Relaxed structures: BaSr3S4

One point defect at a time was put into BaSr3S4: S vacancy (next to 6 Sr); Sr vacancy (site 1 of 2); Sr vacancy (site 2 of 2). The perfect cell has 32 atoms. Its lattice was held, and the atoms relaxed.

BaSr3S4 (P4/mmm), relaxed in r2SCAN:
{"group": "P4/mmm", "cell": {"a": 4.353, "c": 12.283}, "sites": [["Ba", "1a", 0, 0, 0], ["S", "1c", 0.5, 0.5, 0], ["S", "1d", 0.5, 0.5, 0.5], ["S", "2g", 0, 0, 0.257], ["Sr", "1b", 0, 0, 0.5], ["Sr", "2h", 0.5, 0.5, 0.2547]]}

BaSr3S4 (P4/mmm), relaxed in r2SCAN+rVV10:
{"group": "P4/mmm", "cell": {"a": 4.333, "c": 12.226}, "sites": [["Ba", "1a", 0, 0, 0], ["S", "1c", 0.5, 0.5, 0], ["S", "1d", 0.5, 0.5, 0.5], ["S", "2g", 0, 0, 0.2568], ["Sr", "1b", 0, 0, 0.5], ["Sr", "2h", 0.5, 0.5, 0.2545]]}

A neutral S vacancy (next to 6 Sr) in BaSr3S4 (P4/mmm), 32-atom cell, spin-polarized, relaxed in r2SCAN:
{"group": "I4/mmm", "cell": {"a": 8.707, "c": 24.567}, "sites": [["Ba", "8f", 0.25, 0.25, 0.25], ["S", "2a", 0, 0, 0], ["S", "4c", 0, 0.5, 0], ["S", "4d", 0, 0.5, 0.25], ["S", "4e", 0, 0, 0.2507], ["S", "16m", 0.2497, 0.2497, 0.1215], ["Sr", "4e", 0, 0, 0.123], ["Sr", "4e", 0, 0, 0.3773], ["Sr", "8g", 0, 0.5, 0.1225], ["Sr", "8h", 0.2485, 0.2485, 0]]}

A neutral S vacancy (next to 6 Sr) in BaSr3S4 (P4/mmm), 32-atom cell, spin-polarized, relaxed in PBEsol:
{"group": "I4/mmm", "cell": {"a": 8.596, "c": 24.252}, "sites": [["Ba", "8f", 0.25, 0.25, 0.25], ["S", "2a", 0, 0, 0], ["S", "4c", 0, 0.5, 0], ["S", "4d", 0, 0.5, 0.25], ["S", "4e", 0, 0, 0.2504], ["S", "16m", 0.2495, 0.2495, 0.3788], ["Sr", "4e", 0, 0, 0.124], ["Sr", "4e", 0, 0, 0.3746], ["Sr", "8g", 0, 0.5, 0.1232], ["Sr", "8h", 0.2458, 0.2458, 0]]}

A neutral S vacancy (next to 6 Sr) in BaSr3S4 (P4/mmm), 32-atom cell, spin-polarized, relaxed in r2SCAN+rVV10:
{"group": "I4/mmm", "cell": {"a": 8.666, "c": 24.452}, "sites": [["Ba", "8f", 0.25, 0.25, 0.25], ["S", "2a", 0, 0, 0], ["S", "4c", 0, 0.5, 0], ["S", "4d", 0, 0.5, 0.25], ["S", "4e", 0, 0, 0.2507], ["S", "16m", 0.2497, 0.2497, 0.1216], ["Sr", "4e", 0, 0, 0.1232], ["Sr", "4e", 0, 0, 0.3773], ["Sr", "8g", 0, 0.5, 0.1227], ["Sr", "8h", 0.2486, 0.2486, 0]]}

A neutral Sr vacancy (site 1 of 2) in BaSr3S4 (P4/mmm), 32-atom cell, spin-polarized, relaxed in r2SCAN:
{"group": "I4/mmm", "cell": {"a": 8.707, "c": 24.567}, "sites": [["Ba", "4d", 0, 0.5, 0.25], ["Ba", "4e", 0, 0, 0.2518], ["S", "4e", 0, 0, 0.1257], ["S", "4e", 0, 0, 0.3781], ["S", "8f", 0.25, 0.25, 0.25], ["S", "8g", 0, 0.5, 0.1214], ["S", "8h", 0.2388, 0.2388, 0.5], ["Sr", "2b", 0, 0, 0.5], ["Sr", "4c", 0, 0.5, 0], ["Sr", "16m", 0.2472, 0.2472, 0.1213]]}

A neutral Sr vacancy (site 1 of 2) in BaSr3S4 (P4/mmm), 32-atom cell, spin-polarized, relaxed in PBEsol:
{"group": "I4/mmm", "cell": {"a": 8.596, "c": 24.252}, "sites": [["Ba", "4d", 0, 0.5, 0.25], ["Ba", "4e", 0, 0, 0.2518], ["S", "4e", 0, 0, 0.1264], ["S", "4e", 0, 0, 0.3779], ["S", "8f", 0.25, 0.25, 0.25], ["S", "8g", 0, 0.5, 0.1217], ["S", "8h", 0.2389, 0.2389, 0.5], ["Sr", "2b", 0, 0, 0.5], ["Sr", "4c", 0, 0.5, 0], ["Sr", "16m", 0.2469, 0.2469, 0.1212]]}

A neutral Sr vacancy (site 1 of 2) in BaSr3S4 (P4/mmm), 32-atom cell, spin-polarized, relaxed in r2SCAN+rVV10:
{"group": "I4/mmm", "cell": {"a": 8.666, "c": 24.452}, "sites": [["Ba", "4d", 0, 0.5, 0.25], ["Ba", "4e", 0, 0, 0.2516], ["S", "4e", 0, 0, 0.1252], ["S", "4e", 0, 0, 0.3781], ["S", "8f", 0.25, 0.25, 0.25], ["S", "8g", 0, 0.5, 0.1215], ["S", "8h", 0.2394, 0.2394, 0.5], ["Sr", "2b", 0, 0, 0.5], ["Sr", "4c", 0, 0.5, 0], ["Sr", "16m", 0.2473, 0.2473, 0.1214]]}

A neutral Sr vacancy (site 2 of 2) in BaSr3S4 (P4/mmm), 32-atom cell, spin-polarized, relaxed in r2SCAN:
{"group": "I4mm", "cell": {"a": 8.707, "c": 24.567}, "sites": [["Ba", "8c", 0.2461, 0.2461, 0.2519], ["S", "2a", 0, 0, 0.237], ["S", "2a", 0, 0, 0.5049], ["S", "2a", 0, 0, 0.7489], ["S", "2a", 0, 0, 0.9993], ["S", "4b", 0, 0.5, 0.0003], ["S", "4b", 0, 0.5, 0.2504], ["S", "8c", 0.238, 0.238, 0.8791], ["S", "8c", 0.2489, 0.2489, 0.6215], ["Sr", "2a", 0, 0, 0.1192], ["Sr", "2a", 0, 0, 0.6254], ["Sr", "2a", 0, 0, 0.8773], ["Sr", "4b", 0, 0.5, 0.123], ["Sr", "4b", 0, 0.5, 0.3781], ["Sr", "8c", 0.2472, 0.2472, 0.4993]]}

A neutral Sr vacancy (site 2 of 2) in BaSr3S4 (P4/mmm), 32-atom cell, spin-polarized, relaxed in PBEsol:
{"group": "I4mm", "cell": {"a": 8.596, "c": 24.252}, "sites": [["Ba", "8c", 0.2462, 0.2462, 0.2521], ["S", "2a", 0, 0, 0.2365], ["S", "2a", 0, 0, 0.5056], ["S", "2a", 0, 0, 0.7487], ["S", "2a", 0, 0, 0.9992], ["S", "4b", 0, 0.5, 0.0004], ["S", "4b", 0, 0.5, 0.2501], ["S", "8c", 0.2382, 0.2382, 0.8789], ["S", "8c", 0.2492, 0.2492, 0.6218], ["Sr", "2a", 0, 0, 0.1189], ["Sr", "2a", 0, 0, 0.6253], ["Sr", "2a", 0, 0, 0.8771], ["Sr", "4b", 0, 0.5, 0.1232], ["Sr", "4b", 0, 0.5, 0.378], ["Sr", "8c", 0.2466, 0.2466, 0.4992]]}

A neutral Sr vacancy (site 2 of 2) in BaSr3S4 (P4/mmm), 32-atom cell, spin-polarized, relaxed in r2SCAN+rVV10:
{"group": "I4mm", "cell": {"a": 8.666, "c": 24.452}, "sites": [["Ba", "8c", 0.2461, 0.2461, 0.2519], ["S", "2a", 0, 0, 0.2373], ["S", "2a", 0, 0, 0.5045], ["S", "2a", 0, 0, 0.749], ["S", "2a", 0, 0, 0.9992], ["S", "4b", 0, 0.5, 0.0004], ["S", "4b", 0, 0.5, 0.2502], ["S", "8c", 0.2388, 0.2388, 0.879], ["S", "8c", 0.2489, 0.2489, 0.6216], ["Sr", "2a", 0, 0, 0.1192], ["Sr", "2a", 0, 0, 0.6254], ["Sr", "2a", 0, 0, 0.8771], ["Sr", "4b", 0, 0.5, 0.1232], ["Sr", "4b", 0, 0.5, 0.378], ["Sr", "8c", 0.2473, 0.2473, 0.4993]]}
